Relaxed structures: AgCuAl

Films of AgCuAl with (100) faces were cut to different thicknesses. Each has the bulk's composition, and bare surfaces. Indices refer to the conventional cell of the ordered crystal (C2/m). The in-plane lattice was held at the bulk's, and all atoms relaxed.

The (100) surface of AgCuAl (C2/m), 6.6 Å film, relaxed in PBEsol (VASP):
6
Lattice="2.8982 0 0 0 4.5525 0 0 0 17.5965" pbc="T T F"
Al 1.449 3.243 6.489
Cu 0 0.977 6.562
Ag 1.449 0.425 8.798
Ag 0 2.701 8.798
Cu 0 4.425 11.034
Al 1.449 2.159 11.107

The (100) surface of AgCuAl (C2/m), 13.1 Å film, relaxed in PBEsol (VASP):
12
Lattice="2.8982 0 0 0 4.5525 0 0 0 24.1631" pbc="T T F"
Al 1.449 3.242 6.448
Cu 0 0.949 6.569
Ag 0 2.671 8.737
Ag 1.449 0.39 8.843
Al 1.449 2.188 10.964
Cu 0 4.463 11.11
Cu 1.449 3.64 13.053
Al 0 1.362 13.199
Ag 0 3.161 15.32
Ag 1.449 0.879 15.427
Cu 1.449 2.601 17.594
Al 0 0.308 17.715

The (100) surface of AgCuAl (C2/m), 19.7 Å film, relaxed in PBEsol (VASP):
18
Lattice="2.8982 0 0 0 4.5525 0 0 0 30.7297" pbc="T T F"
Al 1.449 3.235 6.453
Cu 0 0.964 6.561
Ag 1.449 0.422 8.818
Ag 0 2.704 8.758
Al 1.449 2.193 10.966
Cu 0 4.469 11.094
Cu 1.449 3.647 13.061
Al 0 1.371 13.172
Ag 1.449 0.849 15.365
Ag 0 3.126 15.365
Al 0 0.328 17.557
Cu 1.449 2.604 17.669
Cu 0 1.783 19.636
Al 1.449 4.058 19.764
Ag 1.449 1.277 21.912
Ag 0 3.547 21.971
Cu 0 0.735 24.169
Al 1.449 3.017 24.277
